Relaxed structures: TiMo3N4

The amount of C in TiMo3N4 was varied, by putting it in place of one N atom (next to 6 Mo) in cells of 48 and 16 atoms. In each cell the atoms and the lattice relaxed.

TiMo3N4 (P63/mmc), relaxed in r2SCAN+D3(BJ):
{"group": "P6_3/mmc", "cell": {"a": 5.682, "c": 5.591}, "sites": [["Mo", "6g", 0, 0.5, 0], ["N", "2c", "1/3", "2/3", 0.25], ["N", "6h", 0.1642, 0.3284, 0.75], ["Ti", "2a", 0, 0, 0]]}

TiMo3N4 (P63/mmc), relaxed in HSE12:
{"group": "P6_3/mmc", "cell": {"a": 5.655, "c": 5.561}, "sites": [["Mo", "6g", 0, 0.5, 0], ["N", "2c", "1/3", "2/3", 0.25], ["N", "6h", 0.1641, 0.3282, 0.75], ["Ti", "2a", 0, 0, 0]]}

TiMo3N4 (P63/mmc), relaxed in HSE06:
{"group": "P6_3/mmc", "cell": {"a": 5.663, "c": 5.571}, "sites": [["Mo", "6g", 0, 0.5, 0], ["N", "2c", "1/3", "2/3", 0.25], ["N", "6h", 0.1643, 0.3286, 0.75], ["Ti", "2a", 0, 0, 0]]}

C substituting for N (next to 6 Mo) in TiMo3N4 (P63/mmc), 4.17% C, relaxed in r2SCAN:
{"group": "R32", "cell": {"a": 9.892, "c": 16.823}, "sites": [["C", "3a", 0, 0, 0], ["Mo", "18f", 0.0002, 0.8348, 0.917], ["Mo", "18f", 0.0007, 0.8337, 0.25], ["Mo", "18f", 0.0007, 0.8343, 0.4166], ["N", "6c", 0, 0, 0.3331], ["N", "9d", 0, 0.4974, 0], ["N", "9e", 0, 0.1692, 0.5], ["N", "9e", 0, 0.6681, 0.5], ["N", "18f", 0.0005, 0.169, 0.8337], ["N", "18f", 0.0012, 0.4986, 0.3335], ["Ti", "18f", 0, 0.3338, 0.9168]]}

C substituting for N (next to 6 Mo) in TiMo3N4 (P63/mmc), 4.17% C, relaxed in PBEsol:
{"group": "R32", "cell": {"a": 9.814, "c": 16.767}, "sites": [["C", "3a", 0, 0, 0], ["Mo", "18f", 0, 0.834, 0.9169], ["Mo", "18f", 0.0004, 0.8339, 0.4166], ["Mo", "18f", 0.0005, 0.8334, 0.2499], ["N", "6c", 0, 0, 0.3331], ["N", "9d", 0, 0.4979, 0], ["N", "9e", 0, 0.1687, 0.5], ["N", "9e", 0, 0.6681, 0.5], ["N", "18f", 0.0005, 0.1686, 0.8337], ["N", "18f", 0.0011, 0.4988, 0.3335], ["Ti", "18f", 0.0001, 0.3336, 0.0833]]}

C substituting for N (next to 6 Mo) in TiMo3N4 (P63/mmc), 4.17% C, relaxed in r2SCAN+D3(BJ):
{"group": "R32", "cell": {"a": 9.852, "c": 16.779}, "sites": [["C", "3a", 0, 0, 0], ["Mo", "18f", 0.0002, 0.8346, 0.917], ["Mo", "18f", 0.0007, 0.8337, 0.25], ["Mo", "18f", 0.0007, 0.8342, 0.4167], ["N", "6c", 0, 0, 0.3331], ["N", "9d", 0, 0.4973, 0], ["N", "9e", 0, 0.1693, 0.5], ["N", "9e", 0, 0.6681, 0.5], ["N", "18f", 0.0005, 0.1691, 0.8337], ["N", "18f", 0.0012, 0.4985, 0.3335], ["Ti", "18f", 0.0001, 0.3338, 0.9168]]}

C substituting for N (next to 6 Mo) in TiMo3N4 (P63/mmc), 4.17% C, relaxed in HSE12:
{"group": "R32", "cell": {"a": 9.806, "c": 16.687}, "sites": [["C", "3a", 0, 0, 0], ["Mo", "18f", 0.0005, 0.835, 0.9169], ["Mo", "18f", 0.0008, 0.8337, 0.2501], ["Mo", "18f", 0.001, 0.8345, 0.4166], ["N", "6c", 0, 0, 0.333], ["N", "9d", 0, 0.4969, 0], ["N", "9e", 0, 0.1694, 0.5], ["N", "9e", 0, 0.668, 0.5], ["N", "18f", 0.0005, 0.1692, 0.8337], ["N", "18f", 0.001, 0.4983, 0.3334], ["Ti", "18f", 0.0003, 0.3344, 0.9168]]}

C substituting for N (next to 6 Mo) in TiMo3N4 (P63/mmc), 4.17% C, relaxed in HSE06:
{"group": "R32", "cell": {"a": 9.82, "c": 16.717}, "sites": [["C", "3a", 0, 0, 0], ["Mo", "18f", 0.0003, 0.8347, 0.9169], ["Mo", "18f", 0.0008, 0.8336, 0.2501], ["Mo", "18f", 0.0009, 0.8343, 0.4167], ["N", "6c", 0, 0, 0.333], ["N", "9d", 0, 0.4971, 0], ["N", "9e", 0, 0.1692, 0.5], ["N", "9e", 0, 0.668, 0.5], ["N", "18f", 0.0005, 0.169, 0.8337], ["N", "18f", 0.001, 0.4985, 0.3335], ["Ti", "18f", 0.0001, 0.334, 0.9168]]}

C substituting for N (next to 6 Mo) in TiMo3N4 (P63/mmc), 12.5% C, relaxed in r2SCAN:
{"group": "P-6m2", "cell": {"a": 5.725, "c": 5.608}, "sites": [["C", "1f", "2/3", "1/3", 0.5], ["Mo", "6n", 0.5019, 0.0037, 0.2512], ["N", "1c", "1/3", "2/3", 0], ["N", "3j", 0.3289, 0.1645, 0], ["N", "3k", 0.165, 0.33, 0.5], ["Ti", "2g", 0, 0, 0.2505]]}

C substituting for N (next to 6 Mo) in TiMo3N4 (P63/mmc), 12.5% C, relaxed in PBEsol:
{"group": "P-6m2", "cell": {"a": 5.677, "c": 5.591}, "sites": [["C", "1d", "1/3", "2/3", 0.5], ["Mo", "6n", 0.0016, 0.5008, 0.2508], ["N", "1e", "2/3", "1/3", 0], ["N", "3j", 0.1651, 0.3301, 0], ["N", "3k", 0.3301, 0.1651, 0.5], ["Ti", "2g", 0, 0, 0.2504]]}

C substituting for N (next to 6 Mo) in TiMo3N4 (P63/mmc), 12.5% C, relaxed in r2SCAN+D3(BJ):
{"group": "P-6m2", "cell": {"a": 5.701, "c": 5.594}, "sites": [["C", "1e", "2/3", "1/3", 0], ["Mo", "6n", 0.5017, 0.0034, 0.2489], ["N", "1d", "1/3", "2/3", 0.5], ["N", "3j", 0.1649, 0.3297, 0], ["N", "3k", 0.3288, 0.1644, 0.5], ["Ti", "2g", 0, 0, 0.2495]]}

C substituting for N (next to 6 Mo) in TiMo3N4 (P63/mmc), 12.5% C, relaxed in HSE12:
{"group": "P-6m2", "cell": {"a": 5.671, "c": 5.568}, "sites": [["C", "1e", "2/3", "1/3", 0], ["Mo", "6n", 0.5019, 0.0037, 0.249], ["N", "1d", "1/3", "2/3", 0.5], ["N", "3j", 0.165, 0.3299, 0], ["N", "3k", 0.3286, 0.1643, 0.5], ["Ti", "2g", 0, 0, 0.2494]]}

C substituting for N (next to 6 Mo) in TiMo3N4 (P63/mmc), 12.5% C, relaxed in HSE06:
{"group": "P-6m2", "cell": {"a": 5.68, "c": 5.577}, "sites": [["C", "1f", "2/3", "1/3", 0.5], ["Mo", "6n", 0.5016, 0.0032, 0.251], ["N", "1c", "1/3", "2/3", 0], ["N", "3j", 0.3291, 0.1645, 0], ["N", "3k", 0.165, 0.33, 0.5], ["Ti", "2g", 0, 0, 0.2506]]}
